Relaxed structures: Hf2SSe2Te

A uniaxial stress strained Hf2SSe2Te along [001]. Positive strain is tensile. Indices refer to the conventional cell of the ordered crystal (Cm). The atoms and the rest of the lattice relaxed, so that the only stress is the imposed one.

Hf2SSe2Te (Cm), -2.4% uniaxial strain along [001], relaxed in PBE+D3(BJ) (GPAW):
{"group": "Cm", "cell": {"a": 25.758, "b": 3.749, "c": 6.297, "beta": 103.2}, "sites": [["Hf", "2a", 0.2555, 0.5, 0.7643], ["Hf", "2a", 0.257, 0, 0.2719], ["Hf", "2a", 0.4928, 0, 0.4725], ["Hf", "2a", 0.4949, 0.5, 0.9918], ["S", "2a", 0.0513, 0.5, 0.1982], ["S", "2a", 0.4372, 0.5, 0.2675], ["Se", "2a", 0.1917, 0, 0.5432], ["Se", "2a", 0.3188, 0, 0.9909], ["Se", "2a", 0.3196, 0.5, 0.4903], ["Se", "2a", 0.4317, 0, 0.7584], ["Te", "2a", 0.069, 0, 0.7162], ["Te", "2a", 0.1805, 0.5, 0.0349]]}

Hf2SSe2Te (Cm), -1.2% uniaxial strain along [001], relaxed in PBE+D3(BJ) (GPAW):
{"group": "Cm", "cell": {"a": 25.697, "b": 3.74, "c": 6.375, "beta": 103.08}, "sites": [["Hf", "2a", 0.2556, 0.5, 0.7641], ["Hf", "2a", 0.257, 0, 0.272], ["Hf", "2a", 0.4928, 0, 0.4722], ["Hf", "2a", 0.4949, 0.5, 0.9921], ["S", "2a", 0.0512, 0.5, 0.1982], ["S", "2a", 0.4373, 0.5, 0.2673], ["Se", "2a", 0.1919, 0, 0.5436], ["Se", "2a", 0.3186, 0, 0.9912], ["Se", "2a", 0.3194, 0.5, 0.4901], ["Se", "2a", 0.432, 0, 0.7585], ["Te", "2a", 0.0688, 0, 0.7157], ["Te", "2a", 0.1806, 0.5, 0.0351]]}

Hf2SSe2Te (Cm), +1.2% uniaxial strain along [001], relaxed in PBE+D3(BJ) (GPAW):
{"group": "Cm", "cell": {"a": 25.576, "b": 3.724, "c": 6.53, "beta": 103.06}, "sites": [["Hf", "2a", 0.2555, 0.5, 0.7626], ["Hf", "2a", 0.257, 0, 0.2713], ["Hf", "2a", 0.4929, 0, 0.4725], ["Hf", "2a", 0.4948, 0.5, 0.994], ["S", "2a", 0.051, 0.5, 0.1998], ["S", "2a", 0.4375, 0.5, 0.2673], ["Se", "2a", 0.1922, 0, 0.542], ["Se", "2a", 0.318, 0, 0.9907], ["Se", "2a", 0.3192, 0.5, 0.4901], ["Se", "2a", 0.4327, 0, 0.7592], ["Te", "2a", 0.0683, 0, 0.7165], ["Te", "2a", 0.181, 0.5, 0.034]]}

Hf2SSe2Te (Cm), +2.4% uniaxial strain along [001], relaxed in PBE+D3(BJ) (GPAW):
{"group": "Cm", "cell": {"a": 25.515, "b": 3.716, "c": 6.607, "beta": 103.1}, "sites": [["Hf", "2a", 0.0053, 0, 0.0049], ["Hf", "2a", 0.007, 0.5, 0.5274], ["Hf", "2a", 0.243, 0.5, 0.729], ["Hf", "2a", 0.2445, 0, 0.2383], ["S", "2a", 0.0623, 0, 0.7326], ["S", "2a", 0.4491, 0, 0.7992], ["Se", "2a", 0.0669, 0.5, 0.2405], ["Se", "2a", 0.1809, 0, 0.5098], ["Se", "2a", 0.1824, 0.5, 0.0096], ["Se", "2a", 0.3077, 0.5, 0.4591], ["Te", "2a", 0.3189, 0, 0.9666], ["Te", "2a", 0.4319, 0.5, 0.2829]]}

Hf2SSe2Te (Cm), +2.4% uniaxial strain along [001], other dimensions held, relaxed in PBE+D3(BJ) (GPAW):
{"group": "Cm", "cell": {"a": 25.669, "b": 3.732, "c": 6.607, "beta": 103.35}, "sites": [["Hf", "2a", 0.2555, 0.5, 0.7623], ["Hf", "2a", 0.2569, 0, 0.2715], ["Hf", "2a", 0.493, 0, 0.4721], ["Hf", "2a", 0.4947, 0.5, 0.9945], ["S", "2a", 0.0504, 0.5, 0.2006], ["S", "2a", 0.4381, 0.5, 0.2666], ["Se", "2a", 0.1927, 0, 0.5409], ["Se", "2a", 0.3173, 0, 0.9915], ["Se", "2a", 0.3186, 0.5, 0.4912], ["Se", "2a", 0.4334, 0, 0.7583], ["Te", "2a", 0.0678, 0, 0.7175], ["Te", "2a", 0.1816, 0.5, 0.033]]}
